ZnGeCSe (R3m)

This crystal was modelled from ZnGeCTe (R3m; itself made from GaAs by substitution) by replacing Te by Se.

How was it computed?
PBEsol: plane-wave DFT (Quantum ESPRESSO), gave the structure
PET-OMAD-S: machine-learned potential, relaxed for itself
optB88-vdW: plane-wave DFT (VASP), relaxed for itself

Computing times, on virtual CPUs of a shared server
Method | k-points | One run
PBEsol (Quantum ESPRESSO) | 12×12×12 | 2.2 min on 2 CPUs
optB88-vdW (VASP) | 12×12×12 | not given
rSCAN (VASP) | 12×12×12 | not given
PET-OMAD-S | n/a | under 1 s on 1 CPU
One run is the wall time to compute the 4-atom cell from scratch, at fixed geometry with those k-points, plus any analysis of its bands, orbitals and charges, which differs between methods.

The density of states is a broadened average over interpolated bands, and can be 20% or more from the value at the Fermi level itself. The formation energy's elemental references include diamond-cubic C. The Fermi velocity is from interpolated bands, which at times puts it 10 to 20% too low.

What does the calculation predict?
Property | PBEsol | PET-OMAD-S | optB88-vdW
Formation energy (eV/atom) | 0.523 | 0.509 | n/a
Volume per atom (Å³) | 17.48 | 17.49 | 18.58
Bulk modulus (GPa) | n/a | 61 | n/a
Density of states at E_F (states/eV per atom) | 0.19 | n/a | 0.20
Mean Fermi velocity (10⁵ m/s) | 4.0 | n/a | 3.7

It has no band gap in PBEsol.

What is known of its stability?
At 0 K, PET-OMAD-S finds no imaginary vibration in a supercell of 32 atoms. In PBEsol it is unstable against its elements.

Where are the atoms?
The crystal is trigonal (R3m). Its primitive cell in fractional coordinates:
a, b, c = 3.602, 3.602, 6.56 Å; α, β, γ = 105.94°, 90°, 120°
C 0.6277 0.2554 0.8832
Zn 0.9732 0.9464 0.9195
Ge 0.5289 0.0578 0.5867
Se 0.1202 0.2404 0.3606